Crystal record: Sn2As3O10 (Cm)

Sn2As3O10 was modelled from Pb2P3O10 (Cm) by replacing Pb by Sn, then replacing P by As.

How was it computed?
We optimised the atoms and lattice with plane-wave r2SCAN in VASP, keeping the symmetry.

Computing times, on virtual CPUs of a shared Intel Xeon server
Method | k-points | One run
r2SCAN (VASP) | 6×6×6 | 3.6 min on 8 CPUs
One run is the wall time to compute the 15-atom cell from scratch, at fixed geometry with those k-points, plus any analysis of its bands, orbitals and charges, which differs between methods.

A machine-learned potential finds that this structure, once disturbed, distorts and gains at least 50 meV per atom. The density of states is a broadened average over interpolated bands, and can be 20% or more from the value at the Fermi level itself.

Where are the atoms?
Monoclinic, Cm (No. 8), with a = 5.640 Å, b = 15.009 Å, c = 5.056 Å, β = 98.1°
O 2a (0.744, 0, 0.018), 2a (0.247, 0, 0.168), 4b (0.284, 0.2105, 0.257), 4b (0.229, 0.0986, 0.701), 4b (0.132, 0.4087, 0.449), 4b (0.090, 0.2702, 0.758)
As 2a (0.547, 0, 0.238), 4b (0.411, 0.1634, 0.548)
Sn 4b (0.008, 0.1446, 0.980)

What does the calculation predict?
Formation energy (eV/atom): r2SCAN gives −1.280
Volume per atom (Å³): r2SCAN gives 14.12
Density of states within 0.4 eV of E_F (states/eV per atom): r2SCAN gives 0.19

It has no band gap in r2SCAN, and the states at the Fermi level are mainly O p and Sn s. The hybrid HSE06 in the program VASP has no result, as it failed a test of convergence. The machine-learned potential MACE-MPA-0 has no result, as it relaxes the parent to another structure.